Relaxed structures: PtSe2

In PtSe2, one Pt atom in 9 was replaced by Li or Ru. All runs used one cell of 27 atoms, in which the atoms and the lattice relaxed.

PtSe2 (P-3m1), relaxed in r2SCAN+rVV10 (our DFT code):
{"group": "P-3m1", "cell": {"a": 3.728, "c": 5.286}, "sites": [["Pt", "1a", 0, 0, 0], ["Se", "2d", "1/3", "2/3", 0.7541]]}

PtSe2 (P-3m1), relaxed in optPBE-vdW (VASP):
{"group": "P-3m1", "cell": {"a": 3.791, "c": 5.417}, "sites": [["Pt", "1a", 0, 0, 0], ["Se", "2d", "1/3", "2/3", 0.7563]]}

Li substituting for Pt in PtSe2 (P-3m1), 1 in 9, relaxed in r2SCAN+rVV10 (our DFT code):
{"group": "R-3m", "cell": {"a": 11.245, "c": 15.015}, "sites": [["Li", "3a", 0, 0, 0], ["Pt", "6c", 0, 0, 0.3328], ["Pt", "18f", 0, 0.3332, 0], ["Se", "18h", 0.1024, 0.5512, 0.7546], ["Se", "18h", 0.1105, 0.5553, 0.4187], ["Se", "18h", 0.1108, 0.2217, 0.4192]]}

Li substituting for Pt in PtSe2 (P-3m1), 1 in 9, relaxed in rVV10 (our DFT code):
{"group": "R-3m", "cell": {"a": 11.488, "c": 15.215}, "sites": [["Li", "3a", 0, 0, 0], ["Pt", "6c", 0, 0, 0.3328], ["Pt", "18f", 0, 0.3329, 0], ["Se", "18h", 0.1032, 0.5516, 0.7551], ["Se", "18h", 0.1106, 0.5553, 0.4195], ["Se", "18h", 0.111, 0.2221, 0.4198]]}

Li substituting for Pt in PtSe2 (P-3m1), 1 in 9, relaxed in optPBE-vdW (VASP):
{"group": "R-3m", "cell": {"a": 11.438, "c": 15.341}, "sites": [["Li", "3a", 0, 0, 0], ["Pt", "6c", 0, 0, 0.3332], ["Pt", "18f", 0, 0.3332, 0], ["Se", "18h", 0.1023, 0.5511, 0.7541], ["Se", "18h", 0.1107, 0.5554, 0.418], ["Se", "18h", 0.1111, 0.2221, 0.4189]]}

Ru substituting for Pt in PtSe2 (P-3m1), 1 in 9, relaxed in r2SCAN+rVV10 (our DFT code):
{"group": "R-3m", "cell": {"a": 11.222, "c": 15.2}, "sites": [["Pt", "6c", 0, 0, 0.3332], ["Pt", "18f", 0, 0.3334, 0], ["Ru", "3a", 0, 0, 0], ["Se", "18h", 0.1098, 0.2195, 0.0834], ["Se", "18h", 0.1105, 0.5553, 0.4177], ["Se", "18h", 0.1107, 0.2213, 0.4184]]}

Ru substituting for Pt in PtSe2 (P-3m1), 1 in 9, relaxed in rVV10 (our DFT code):
{"group": "R-3m", "cell": {"a": 11.467, "c": 15.344}, "sites": [["Pt", "6c", 0, 0, 0.3334], ["Pt", "18f", 0, 0.3333, 0], ["Ru", "3a", 0, 0, 0], ["Se", "18h", 0.1094, 0.2187, 0.0842], ["Se", "18h", 0.1106, 0.5553, 0.4185], ["Se", "18h", 0.1107, 0.2214, 0.4195]]}

Ru substituting for Pt in PtSe2 (P-3m1), 1 in 9, relaxed in optPBE-vdW (VASP):
{"group": "R-3m", "cell": {"a": 11.409, "c": 15.566}, "sites": [["Pt", "6c", 0, 0, 0.3334], ["Pt", "18f", 0, 0.3334, 0], ["Ru", "3a", 0, 0, 0], ["Se", "18h", 0.1094, 0.2189, 0.0826], ["Se", "18h", 0.1106, 0.5553, 0.417], ["Se", "18h", 0.1107, 0.2214, 0.4178]]}
